Relaxed structures: Cd3Be2Se5

In Cd3Be2Se5, every Se atom was replaced by S or Te. Each began in the structure of Cd3Be2Se5, and the atoms and the lattice relaxed within its symmetry.

Cd3Be2Se5 (Imm2), relaxed in r2SCAN (VASP):
{"group": "Imm2", "cell": {"a": 3.986, "b": 20.102, "c": 5.89}, "sites": [["Be", "4d", 0, 0.4052, 0.9989], ["Cd", "2a", 0, 0, 0.9999], ["Cd", "4d", 0, 0.1981, 0.994], ["Se", "2b", 0, 0.5, 0.7958], ["Se", "4d", 0, 0.0989, 0.7014], ["Se", "4d", 0, 0.3139, 0.7829]]}

Cd3Be2S5 (Imm2), relaxed in PBEsol (VASP):
{"group": "Imm2", "cell": {"a": 3.757, "b": 18.984, "c": 5.581}, "sites": [["Be", "4d", 0, 0.4055, 0.9994], ["Cd", "2a", 0, 0, 0.0002], ["Cd", "4d", 0, 0.198, 0.9926], ["S", "2b", 0, 0.5, 0.8], ["S", "4d", 0, 0.0987, 0.6973], ["S", "4d", 0, 0.315, 0.7855]]}

Cd3Be2Te5 (Imm2), relaxed in PBEsol (VASP):
{"group": "Imm2", "cell": {"a": 4.287, "b": 21.527, "c": 6.242}, "sites": [["Be", "4d", 0, 0.0952, 0.0006], ["Cd", "2b", 0, 0.5, 0.9989], ["Cd", "4d", 0, 0.3012, 0.9957], ["Te", "2a", 0, 0, 0.7874], ["Te", "4d", 0, 0.1878, 0.778], ["Te", "4d", 0, 0.4007, 0.7076]]}

Cd3Be2S5 (Imm2), held on the lattice of Cd3Be2Se5, relaxed in r2SCAN (VASP):
{"group": "Imm2", "cell": {"a": 3.986, "b": 20.103, "c": 5.89}, "sites": [["Be", "4d", 0, 0.0952, 0.9922], ["Cd", "2b", 0, 0.5, 0.9977], ["Cd", "4d", 0, 0.304, 0.9995], ["S", "2a", 0, 0, 0.7968], ["S", "4d", 0, 0.186, 0.7856], ["S", "4d", 0, 0.4012, 0.7004]]}

Cd3Be2S5 (Imm2), held on the lattice of Cd3Be2Se5, relaxed in PBEsol (VASP):
{"group": "Imm2", "cell": {"a": 3.96, "b": 19.957, "c": 5.839}, "sites": [["Be", "4d", 0, 0.0952, 0.9935], ["Cd", "2b", 0, 0.5, 0.9977], ["Cd", "4d", 0, 0.3038, 0.9995], ["S", "2a", 0, 0, 0.796], ["S", "4d", 0, 0.1863, 0.7853], ["S", "4d", 0, 0.4012, 0.6999]]}
